Relaxed structures: Ga2Al3Sb5

In Ga2Al3Sb5, a fraction x of the Sb atoms was replaced by P. Every composition used one cell of 10 atoms with 5 of these sites, and the atoms and the lattice relaxed.

Ga2Al3Sb5 (Cm), relaxed in N12 (VASP):
{"group": "Cm", "cell": {"a": 14.347, "b": 4.329, "c": 10.594, "beta": 119.53}, "sites": [["Al", "2a", 0.0999, 0.5, 0.4], ["Al", "2a", 0.2003, 0, 0.8], ["Al", "2a", 0.3, 0.5, 0.2001], ["Ga", "2a", 0, 0, 0.9998], ["Ga", "2a", 0.4, 0, 0.6004], ["Sb", "2a", 0.0002, 0, 0.75], ["Sb", "2a", 0.1, 0.5, 0.15], ["Sb", "2a", 0.1998, 0, 0.5497], ["Sb", "2a", 0.2999, 0.5, 0.95], ["Sb", "2a", 0.3999, 0, 0.3499]]}

Ga2Al3Sb4P (Cm), relaxed in PBEsol (VASP):
{"group": "Cm", "cell": {"a": 14.071, "b": 4.256, "c": 10.398, "beta": 119.61}, "sites": [["Al", "2a", 0.0962, 0.5, 0.3747], ["Al", "2a", 0.2048, 0, 0.7971], ["Al", "2a", 0.2822, 0.5, 0.1992], ["Ga", "2a", 0.0122, 0, 0.0216], ["Ga", "2a", 0.4039, 0, 0.6059], ["P", "2a", 0.0971, 0.5, 0.1466], ["Sb", "2a", 0.005, 0, 0.7623], ["Sb", "2a", 0.1972, 0, 0.5367], ["Sb", "2a", 0.3053, 0.5, 0.9585], ["Sb", "2a", 0.3962, 0, 0.3474]]}

Ga2Al3Sb4P (Cm), relaxed in r2SCAN (VASP):
{"group": "Cm", "cell": {"a": 14.108, "b": 4.267, "c": 10.426, "beta": 119.58}, "sites": [["Al", "2a", 0.0964, 0.5, 0.3753], ["Al", "2a", 0.2045, 0, 0.7971], ["Al", "2a", 0.2826, 0.5, 0.1989], ["Ga", "2a", 0.0121, 0, 0.0214], ["Ga", "2a", 0.4034, 0, 0.6054], ["P", "2a", 0.0981, 0.5, 0.1482], ["Sb", "2a", 0.005, 0, 0.7618], ["Sb", "2a", 0.1969, 0, 0.5371], ["Sb", "2a", 0.3049, 0.5, 0.9578], ["Sb", "2a", 0.3961, 0, 0.3468]]}

Ga2Al3Sb4P (Cm), relaxed in N12 (VASP):
{"group": "Cm", "cell": {"a": 13.99, "b": 4.229, "c": 10.341, "beta": 119.58}, "sites": [["Al", "2a", 0.0964, 0.5, 0.3751], ["Al", "2a", 0.2047, 0, 0.7972], ["Al", "2a", 0.2819, 0.5, 0.1985], ["Ga", "2a", 0.0127, 0, 0.0228], ["Ga", "2a", 0.4036, 0, 0.6048], ["P", "2a", 0.0984, 0.5, 0.1491], ["Sb", "2a", 0.0058, 0, 0.7625], ["Sb", "2a", 0.1963, 0, 0.5371], ["Sb", "2a", 0.3043, 0.5, 0.9579], ["Sb", "2a", 0.3959, 0, 0.3451]]}

Ga2Al3Sb2P3 (Cm), relaxed in PBEsol (VASP):
{"group": "Cm", "cell": {"a": 13.426, "b": 4.049, "c": 9.89, "beta": 119.59}, "sites": [["Al", "2a", 0.1855, 0, 0.8006], ["Al", "2a", 0.2851, 0.5, 0.1926], ["Al", "2a", 0.4002, 0, 0.5729], ["Ga", "2a", 0.01, 0, 0.0032], ["Ga", "2a", 0.1193, 0.5, 0.4304], ["P", "2a", 0.1001, 0.5, 0.6573], ["P", "2a", 0.1996, 0, 0.0504], ["P", "2a", 0.3015, 0.5, 0.4433], ["Sb", "2a", 0.0038, 0, 0.2628], ["Sb", "2a", 0.3948, 0, 0.8367]]}

Ga2Al3Sb2P3 (Cm), relaxed in r2SCAN (VASP):
{"group": "Cm", "cell": {"a": 13.462, "b": 4.053, "c": 9.913, "beta": 119.61}, "sites": [["Al", "2a", 0.0997, 0.5, 0.4262], ["Al", "2a", 0.2146, 0, 0.8072], ["Al", "2a", 0.3144, 0.5, 0.1993], ["Ga", "2a", 0.381, 0, 0.5703], ["Ga", "2a", 0.4901, 0.5, 0.9971], ["P", "2a", 0.1981, 0, 0.5567], ["P", "2a", 0.3003, 0.5, 0.9496], ["P", "2a", 0.4002, 0, 0.3427], ["Sb", "2a", 0.1054, 0.5, 0.1631], ["Sb", "2a", 0.4963, 0.5, 0.7378]]}

Ga2Al3Sb2P3 (Cm), relaxed in N12 (VASP):
{"group": "Cm", "cell": {"a": 13.328, "b": 4.014, "c": 9.817, "beta": 119.61}, "sites": [["Al", "2a", 0.1851, 0, 0.8011], ["Al", "2a", 0.2852, 0.5, 0.1928], ["Al", "2a", 0.4003, 0, 0.5725], ["Ga", "2a", 0.01, 0, 0.0023], ["Ga", "2a", 0.1195, 0.5, 0.4311], ["P", "2a", 0.1001, 0.5, 0.6589], ["P", "2a", 0.2006, 0, 0.051], ["P", "2a", 0.3025, 0.5, 0.4434], ["Sb", "2a", 0.0032, 0, 0.2622], ["Sb", "2a", 0.3934, 0, 0.8346]]}

Ga2Al3SbP4 (Cm), relaxed in HSE06 (VASP):
{"group": "Cm", "cell": {"a": 13.116, "b": 3.959, "c": 9.684, "beta": 119.55}, "sites": [["Al", "2a", 0.2032, 0, 0.8045], ["Al", "2a", 0.2821, 0.5, 0.196], ["Al", "2a", 0.4034, 0, 0.5964], ["Ga", "2a", 0.1156, 0.5, 0.4263], ["Ga", "2a", 0.4955, 0.5, 0.9772], ["P", "2a", 0.1053, 0.5, 0.6635], ["P", "2a", 0.1951, 0, 0.0452], ["P", "2a", 0.3053, 0.5, 0.455], ["P", "2a", 0.396, 0, 0.8366], ["Sb", "2a", 0.4985, 0.5, 0.2494]]}

Ga2Al3SbP4 (Cm), relaxed in PBEsol (VASP):
{"group": "Cm", "cell": {"a": 13.099, "b": 3.955, "c": 9.671, "beta": 119.55}, "sites": [["Al", "2a", 0.0963, 0.5, 0.4036], ["Al", "2a", 0.2187, 0, 0.8042], ["Al", "2a", 0.2965, 0.5, 0.1956], ["Ga", "2a", 0.0047, 0, 0.023], ["Ga", "2a", 0.3842, 0, 0.5735], ["P", "2a", 0.1034, 0.5, 0.1629], ["P", "2a", 0.1949, 0, 0.5447], ["P", "2a", 0.3054, 0.5, 0.9551], ["P", "2a", 0.3944, 0, 0.3367], ["Sb", "2a", 0.0015, 0, 0.7507]]}

Ga2Al3SbP4 (Cm), relaxed in r2SCAN (VASP):
{"group": "Cm", "cell": {"a": 13.122, "b": 3.96, "c": 9.687, "beta": 119.55}, "sites": [["Al", "2a", 0.0965, 0.5, 0.4034], ["Al", "2a", 0.2184, 0, 0.8041], ["Al", "2a", 0.2968, 0.5, 0.1957], ["Ga", "2a", 0.0044, 0, 0.0227], ["Ga", "2a", 0.3843, 0, 0.5737], ["P", "2a", 0.1039, 0.5, 0.1633], ["P", "2a", 0.1947, 0, 0.5449], ["P", "2a", 0.3051, 0.5, 0.955], ["P", "2a", 0.3946, 0, 0.3367], ["Sb", "2a", 0.0015, 0, 0.7506]]}

Ga2Al3SbP4 (Cm), relaxed in N12 (VASP):
{"group": "Cm", "cell": {"a": 12.987, "b": 3.92, "c": 9.592, "beta": 119.55}, "sites": [["Al", "2a", 0.0962, 0.5, 0.4039], ["Al", "2a", 0.2188, 0, 0.8042], ["Al", "2a", 0.2966, 0.5, 0.1952], ["Ga", "2a", 0.005, 0, 0.024], ["Ga", "2a", 0.3838, 0, 0.5724], ["P", "2a", 0.1047, 0.5, 0.165], ["P", "2a", 0.1939, 0, 0.5447], ["P", "2a", 0.3046, 0.5, 0.9547], ["P", "2a", 0.3943, 0, 0.335], ["Sb", "2a", 0.0021, 0, 0.7509]]}

Ga2Al3P5 (Cm), relaxed in N12 (VASP):
{"group": "Cm", "cell": {"a": 12.683, "b": 3.826, "c": 9.367, "beta": 119.52}, "sites": [["Al", "2a", 0.0999, 0.5, 0.4001], ["Al", "2a", 0.2003, 0, 0.8], ["Al", "2a", 0.3, 0.5, 0.1999], ["Ga", "2a", 0.0001, 0, 0.0001], ["Ga", "2a", 0.4, 0, 0.6], ["P", "2a", 0.0006, 0, 0.7502], ["P", "2a", 0.1006, 0.5, 0.151], ["P", "2a", 0.1993, 0, 0.5497], ["P", "2a", 0.2994, 0.5, 0.9498], ["P", "2a", 0.3998, 0, 0.3492]]}
